Crystal record: MnNiCu2 (I4/mmm)

The starting structure is a calculated one from the Alexandria database (agm003177824).

The geometry is from PBEsol (our DFT code, 420 eV cutoff) under symmetry constraints. Single-point runs followed with the hybrid HSE06 (our DFT code). Values from the machine-learned potential MACE-MPA-0 follow a separate relaxation.

Computing times, on virtual CPUs of a shared AMD EPYC server
Method | k-points | One run
PBEsol (our DFT code) | 15×15×15 | 72 s on 1 CPU
r2SCAN (VASP) | 15×15×15 | not given
HSE06 (our DFT code) | 14×14×14 | 1.9 min on 16 CPUs
HSE12s (our DFT code) | 14×14×14 | 52 s on 16 CPUs
MACE-MPA-0 | n/a | under 1 s on 1 CPU
PBEsol+DMFT (w2dynamics) | 10×10×10 | not given
One run is the wall time to compute the 4-atom cell from scratch, at fixed geometry with those k-points, plus any analysis of its bands, orbitals and charges, which differs between methods. DMFT's k-points and times are for primitive cells, which can have fewer atoms, and one run covers its bands and all the iterations of its loop.

The formation energy's elemental references include antiferromagnetic fcc Mn. HSE06 tends to make a metal's bands too wide and its moments too large, so a GGA is often nearer to measurement. The density of states is a broadened average over interpolated bands, and can be 20% or more from the value at the Fermi level itself. Bulk MnNiCu2 was computed with parallel spins. At its relaxed geometry under PBEsol, one antiparallel start ends about 25 meV per magnetic atom higher, and no other order was tried.

data_MnNiCu2
_symmetry_space_group_name_H-M 'I4/mmm'
_symmetry_Int_Tables_number 139
_cell_length_a 3.51
_cell_length_b 3.51
_cell_length_c 7.428
_cell_angle_alpha 90
_cell_angle_beta 90
_cell_angle_gamma 90
loop_
_atom_site_label
_atom_site_fract_x
_atom_site_fract_y
_atom_site_fract_z
Mn1 0 0 0
Ni1 0 0 0.5
Cu1 0 0.5 0.25

At 0 K, PBEsol finds no imaginary vibration at the zone centre. In PBEsol it is unstable against its elements.

Property | Method and value
Formation energy (eV/atom) | PBEsol gives 0.033, MACE-MPA-0 gives −0.026
Spin moment per atom (μB) | PBEsol gives 1.02, HSE06 gives 1.21
Volume per atom (Å³) | PBEsol gives 11.44, MACE-MPA-0 gives 12.24
Bulk modulus (GPa) | PBEsol gives 171, MACE-MPA-0 gives 149
Density of states at E_F (states/eV per atom) | PBEsol gives 0.46, HSE06 gives 0.19
Shear modulus (GPa) | PBEsol gives 69, MACE-MPA-0 gives 61

It has no band gap in PBEsol. It has none in HSE06 or HSE12s either. Dynamical mean-field theory (PBEsol+DMFT in w2dynamics; U = 6 eV and J = 0.76 eV on Mn d; U = 8.5 eV and J = 0.93 eV on Ni d) describes the paramagnet at 600 K. Such results depend on U and J. The paramagnet is a bad metal, in which d electrons of Mn scatter too strongly to form quasiparticles, so it has no mass enhancement. It has unscreened d moments of up to 3.5 μB.